Relaxed structures: NbN

The amount of Ta in NbN was varied, by putting it in place of one Nb atom in cells of 36, 16 and 8 atoms. In each cell the atoms and the lattice relaxed.

Ta substituting for Nb in NbN (P-6m2), 5.56% Ta, relaxed in PBE (VASP):
{"group": "R3m", "cell": {"a": 8.878, "c": 17.293}, "sites": [["N", "9b", 0.1104, 0.2209, 0.778], ["N", "9b", 0.1104, 0.2209, 0.9442], ["N", "9b", 0.1111, 0.2221, 0.2778], ["N", "9b", 0.1111, 0.2222, 0.1111], ["N", "9b", 0.1111, 0.2222, 0.6111], ["N", "9b", 0.1111, 0.2222, 0.4444], ["Nb", "3a", 0, 0, 0.0281], ["Nb", "3a", 0, 0, 0.1945], ["Nb", "3a", 0, 0, 0.3611], ["Nb", "3a", 0, 0, 0.5277], ["Nb", "3a", 0, 0, 0.6941], ["Nb", "18c", 0, 0.3334, 0.3611], ["Nb", "18c", 0.0004, 0.3337, 0.1944], ["Ta", "3a", 0, 0, 0.8611]]}

Ta substituting for Nb in NbN (P-6m2), 12.5% Ta, relaxed in PBE (VASP):
{"group": "P-6m2", "cell": {"a": 5.917, "c": 5.767}, "sites": [["N", "2h", "1/3", "2/3", 0.2496], ["N", "6n", 0.3314, 0.1657, 0.2506], ["Nb", "1a", 0, 0, 0], ["Nb", "3j", 0.0001, 0.5, 0], ["Nb", "3k", 0.0009, 0.5004, 0.5], ["Ta", "1b", 0, 0, 0.5]]}

Ta substituting for Nb in NbN (P-6m2), 25% Ta, relaxed in PBE (VASP):
8
Lattice="-2.9581 0 -2.8861 2.9581 0 -2.8861 0 -5.1227 -2.8861" pbc="T T T"
N 0 -3.425 -5.772
Ta -1.479 -4.269 -4.329
Nb 1.479 -4.273 -4.329
Nb -0.004 -1.705 -4.329
N 0 -3.425 -2.886
N -1.479 -0.844 -2.88
N 1.479 -0.844 -2.892
Nb 0.004 -1.705 -1.443
